Orthorhombic Sr4SeSTe2 from first principles

Sr4SeSTe2 was derived from Ba2SeTe (Pmmn) by replacing 50% of the Se by S in an ordered pattern, then replacing Ba by Sr.

Method
The geometry is from HSE06 (VASP, 520 eV cutoff) under symmetry constraints. Single-point runs followed with LAK (VASP). Values from r2SCAN (VASP) and the machine-learned potential PET-OMat-S follow a separate relaxation.

Computing times, on virtual CPUs of a shared Intel Xeon server
Method | k-points | One run
HSE06 (VASP) | 4×3×2 | 3.5 min on 16 CPUs
r2SCAN (VASP) | 6×4×3 | 1.9 min on 4 CPUs
LAK (VASP) | 6×4×3 | 9.3 min on 1 CPU
MS1 (VASP) | 6×4×3 | 11 min on 1 CPU
r2SCAN0 (VASP) | 3×2×2 | 2.7 min on 4 CPUs
PET-OMat-S | n/a | under 1 s on 1 CPU
One run is the wall time to compute the 8-atom cell from scratch, at fixed geometry with those k-points, plus any analysis of its bands, orbitals and charges, which differs between methods. Semilocal runs correct the energies, forces and stresses of HSE06 (VASP) for a coarse k-mesh, and a single run's time leaves them out.

Spin-orbit coupling is left out of the properties listed below, though the crystal holds Te. The formation energy's elemental references include the S8 molecule. The HSE06 k-mesh is coarse, which can put its gap about 0.05 eV off.

Structure
The crystal is orthorhombic (Pmm2). Its primitive cell in POSCAR format:
Sr4SeSTe2
1.0
4.5105 0 0
0 6.4733 0
0 0 9.1335
S Se Te Sr
1 1 2 4
Direct
0 0.5 0.1203
0.5 0 0.8807
0 0.5 0.6264
0.5 0 0.3728
0 0 0.113
0.5 0.5 0.8947
0 0 0.6399
0.5 0.5 0.3523

Stability
At 0 K, PET-OMat-S finds no imaginary vibration in a supercell of 32 atoms.

Properties
Property | Method and value
Band gap (eV) | HSE06 gives 2.48, r2SCAN gives 2.12, LAK gives 2.22
Formation energy (eV/atom) | HSE06 gives −2.082, r2SCAN gives −2.195, PET-OMat-S gives −1.896
Volume per atom (Å³) | HSE06 gives 33.33, r2SCAN gives 33.49, PET-OMat-S gives 33.75
Bulk modulus (GPa) | PET-OMat-S gives 37
Harmonic-mean hole mass (m_e) | r2SCAN gives 0.46

In HSE06 the gap is nearly direct; the valence edge is mainly Te p; the conduction edge is mainly Sr d. r2SCAN0 typically makes a semiconductor's gap 0.7 eV too wide. The hybrid r2SCAN0 in the program VASP disagrees on the band gap, giving 3.42 eV.